Computed properties of Hg5S2Se2Te (C222)

Hg5S2Se2Te was derived from Hg5S2Se2Te (Imm2; itself made from Cd5S4Te by substitution) by rearranging the Se and Te atoms into a pattern of space group C2.

VASP relaxed the cell in PBEsol, with PBE PAW potentials (S, Se, Te, Hg), a 450 eV cutoff, Gaussian smearing of 0.02 eV. A copy was also relaxed with the machine-learned potential PET-OMat-S.

Computing times, on virtual CPUs of a shared server
Method | k-points | One run
PBEsol (VASP) | 4×4×4 | 3 min on 8 CPUs
TPSS (VASP) | 4×4×4 | 7.1 min on 16 CPUs
HSE06 (VASP) | 2×2×2 | 10 min on 16 CPUs
PET-OMat-S | n/a | under 1 s on 1 CPU
One run is the wall time to compute the 20-atom cell from scratch, at fixed geometry with those k-points, plus any analysis of its bands, orbitals and charges, which differs between methods.

The formation energy's elemental references include the S8 molecule.

The crystal is orthorhombic (C222). Its primitive cell in POSCAR format:
Hg5S2Se2Te
1.0
4.3304 4.3304 0
-4.3333 4.3333 0
2.1652 2.1652 15.2441
S Se Te Hg
4 4 2 10
Direct
0.6943 0.25 0.1115
0.1965 0.75 0.107
0.1057 0.25 0.2885
0.6035 0.75 0.293
0.9 0.25 0.7
0.4 0.75 0.7
0.2956 0.25 0.9088
0.5044 0.25 0.4912
0.7946 0.75 0.9108
0.0054 0.75 0.4892
0.3149 0.4865 0.3822
0.8029 0.0135 0.3822
0.2074 0.0061 0.5981
0.6944 0.4939 0.5981
0.1056 0.494 0.8019
0.5925 0.006 0.8019
0.997 0.0136 0.0178
0.4852 0.4864 0.0178
0.3999 0.991 0.2
0.9001 0.509 0.2

Property | PBEsol | PET-OMat-S
Formation energy (eV/atom) | −0.166 | −0.147
Volume per atom (Å³) | 28.61 | 30.39
Bulk modulus (GPa) | n/a | 42

It has no band gap in PBEsol.

At 0 K, PET-OMat-S finds no imaginary vibration in a supercell of 80 atoms.